Relaxed structures: TaMoSe2S2

Sheets with different numbers of (100) layers were taken from layered TaMoSe2S2, stacked as in the bulk. Indices refer to the conventional cell of the ordered crystal (Cm). Each sheet stands free in vacuum, and its atoms and in-plane lattice relaxed.

TaMoSe2S2 (Cm), relaxed in PBE+D3(BJ) (VASP):
{"group": "Cm", "cell": {"a": 12.194, "b": 3.297, "c": 5.723, "beta": 99.0}, "sites": [["Mo", "2a", 0.4947, 0.5, 0.664], ["S", "2a", 0.3681, 0.5, 0.2933], ["S", "2a", 0.3701, 0, 0.7859], ["Se", "2a", 0.1356, 0.5, 0.8752], ["Se", "2a", 0.1373, 0, 0.3821], ["Ta", "2a", 0.4932, 0, 0.1658]]}

A sheet of TaMoSe2S2 (Cm), 1 layer, relaxed in PBE+D3(BJ) (VASP):
6
Lattice="5.7402 0 0 0 3.3081 0 0 0 16.2434" pbc="T T F"
S 3.801 0 6.502
S 0.987 1.654 6.522
Mo 1.918 0 8.035
Ta 4.771 1.654 8.001
Se 3.812 0 9.744
Se 0.974 1.654 9.725

A sheet of TaMoSe2S2 (Cm), 2 layers, relaxed in PBE+D3(BJ) (VASP):
12
Lattice="5.7304 0 0 0 3.3032 0 0 0 22.2578" pbc="T T F"
S 3.79 0 6.479
S 0.986 1.652 6.5
Mo 1.911 0 8.02
Ta 4.763 1.652 7.98
Se 3.805 0 9.718
Se 0.968 1.652 9.705
S 4.757 1.652 12.538
S 1.934 0 12.561
Ta 5.72 0 14.043
Mo 2.874 1.652 14.057
Se 1.934 0 15.756
Se 4.758 1.652 15.785
